Relaxed structures: ZrCd3

Films of ZrCd3 with (111) faces were cut to different thicknesses. Each has the bulk's composition, and bare surfaces. The in-plane lattice was held at the bulk's, and all atoms relaxed.

The (111) surface of ZrCd3 (Pm-3m), 7.5 Å film, relaxed in r2SCAN:
12
Lattice="6.2038 0 0 -3.1019 5.3726 0 0 0 18.0151" pbc="T T F"
Cd 0 1.753 6.471
Zr 3.102 1.791 6.507
Cd -1.584 4.496 6.471
Cd 1.584 4.496 6.471
Cd 1.551 0.895 9.008
Cd 4.653 0.895 9.008
Zr 0 3.582 9.008
Cd 3.102 3.582 9.008
Zr 0 0 11.508
Cd 3.102 0.038 11.544
Cd 1.584 2.667 11.544
Cd 4.62 2.667 11.544

The (111) surface of ZrCd3 (Pm-3m), 7.5 Å film, relaxed in PBEsol:
12
Lattice="6.1383 0 0 -3.0692 5.316 0 0 0 18.0151" pbc="T T F"
Cd 0 1.739 6.506
Zr 3.069 1.772 6.525
Cd -1.563 4.447 6.506
Cd 1.563 4.447 6.506
Cd 1.535 0.886 9.008
Cd 4.604 0.886 9.008
Zr 0 3.544 9.008
Cd 3.069 3.544 9.008
Zr 0 0 11.49
Cd 3.069 0.033 11.51
Cd 1.563 2.641 11.51
Cd 4.575 2.641 11.51

The (111) surface of ZrCd3 (Pm-3m), 10.0 Å film, relaxed in r2SCAN:
16
Lattice="6.2038 0 0 -3.1019 5.3726 0 0 0 20.5227" pbc="T T F"
Cd 0 1.712 6.281
Cd -1.619 4.517 6.281
Cd 1.619 4.517 6.281
Zr 3.102 1.791 6.827
Zr 0 3.582 8.581
Cd 1.482 0.856 9.106
Cd 4.722 0.856 9.106
Cd 3.102 3.661 9.106
Cd -1.482 2.726 11.417
Cd 1.482 2.726 11.417
Cd 0 5.293 11.417
Zr 0 0 11.942
Zr 3.102 1.791 13.695
Cd 0 1.87 14.242
Cd -1.483 4.438 14.242
Cd 1.483 4.438 14.242

The (111) surface of ZrCd3 (Pm-3m), 10.0 Å film, relaxed in PBEsol:
16
Lattice="6.1383 0 0 -3.0692 5.316 0 0 0 20.5227" pbc="T T F"
Cd 0 1.7 6.359
Cd -1.597 4.466 6.359
Cd 1.597 4.466 6.359
Zr 3.069 1.772 6.83
Zr 0 3.544 8.637
Cd 1.476 0.852 9.109
Cd 4.662 0.852 9.109
Cd 3.069 3.611 9.109
Cd -1.476 2.692 11.413
Cd 1.476 2.692 11.413
Cd 0 5.248 11.413
Zr 0 0 11.885
Zr 3.069 1.772 13.693
Cd 0 1.844 14.163
Cd -1.472 4.394 14.163
Cd 1.472 4.394 14.163

The (111) surface of ZrCd3 (Pm-3m), 12.5 Å film, relaxed in r2SCAN:
20
Lattice="6.2038 0 0 -3.1019 5.3726 0 0 0 23.0302" pbc="T T F"
Cd 0 1.739 6.452
Zr 3.102 1.791 6.55
Cd -1.596 4.503 6.452
Cd 1.596 4.503 6.452
Zr 0 3.582 8.897
Cd 1.559 0.9 9.024
Cd 4.645 0.9 9.024
Cd 3.102 3.572 9.024
Zr 0 0 11.515
Cd 3.102 0 11.515
Cd -1.551 2.686 11.515
Cd 1.551 2.686 11.515
Cd 0 1.8 14.007
Cd -1.543 4.472 14.007
Cd 1.543 4.472 14.007
Zr 3.102 1.791 14.133
Zr 0 3.582 16.481
Cd 1.506 0.869 16.578
Cd 4.698 0.869 16.578
Cd 3.102 3.634 16.578

The (111) surface of ZrCd3 (Pm-3m), 12.5 Å film, relaxed in PBEsol:
20
Lattice="6.1383 0 0 -3.0692 5.316 0 0 0 23.0302" pbc="T T F"
Cd 0 1.727 6.511
Cd -1.574 4.453 6.511
Cd 1.574 4.453 6.511
Zr 3.069 1.772 6.587
Zr 0 3.544 8.935
Cd 1.544 0.891 9.045
Cd 4.594 0.891 9.045
Cd 3.069 3.533 9.045
Zr 0 0 11.515
Cd 3.069 0 11.515
Cd -1.535 2.658 11.515
Cd 1.535 2.658 11.515
Cd 0 1.783 13.985
Cd -1.525 4.425 13.985
Cd 1.525 4.425 13.985
Zr 3.069 1.772 14.095
Zr 0 3.544 16.443
Cd 1.495 0.863 16.519
Cd 4.643 0.863 16.519
Cd 3.069 3.589 16.519

The (111) surface of ZrCd3 (Pm-3m), 15.0 Å film, relaxed in r2SCAN:
24
Lattice="6.2038 0 0 -3.1019 5.3726 0 0 0 25.5378" pbc="T T F"
Cd 0 1.72 6.344
Cd -1.613 4.513 6.344
Cd 1.613 4.513 6.344
Zr 3.102 1.791 6.708
Zr 0 3.582 8.691
Cd 1.516 0.875 9.06
Cd 4.688 0.875 9.06
Cd 3.102 3.622 9.06
Cd -1.51 2.71 11.449
Cd 1.51 2.71 11.449
Cd 0 5.325 11.449
Zr 0 0 11.691
Zr 3.102 1.791 13.847
Cd 0 1.838 14.089
Cd -1.51 4.454 14.089
Cd 1.51 4.454 14.089
Cd 1.586 0.916 16.478
Cd 4.618 0.916 16.478
Cd 3.102 3.541 16.478
Zr 0 3.582 16.847
Zr 0 0 18.829
Cd 3.102 0.071 19.194
Cd 1.613 2.651 19.194
Cd 4.591 2.651 19.194

The (111) surface of ZrCd3 (Pm-3m), 15.0 Å film, relaxed in PBEsol:
24
Lattice="6.1383 0 0 -3.0692 5.316 0 0 0 25.5378" pbc="T T F"
Cd 0 1.708 6.442
Cd -1.59 4.462 6.442
Cd 1.59 4.462 6.442
Zr 3.069 1.772 6.74
Zr 0 3.544 8.767
Cd 1.508 0.871 9.092
Cd 4.63 0.871 9.092
Cd 3.069 3.574 9.092
Cd -1.499 2.679 11.471
Cd 1.499 2.679 11.471
Cd 0 5.274 11.471
Zr 0 0 11.679
Zr 3.069 1.772 13.859
Cd 0 1.814 14.067
Cd -1.499 4.409 14.067
Cd 1.499 4.409 14.067
Cd 1.561 0.901 16.446
Cd 4.578 0.901 16.446
Cd 3.069 3.514 16.446
Zr 0 3.544 16.771
Zr 0 0 18.797
Cd 3.069 0.064 19.096
Cd 1.59 2.626 19.096
Cd 4.548 2.626 19.096
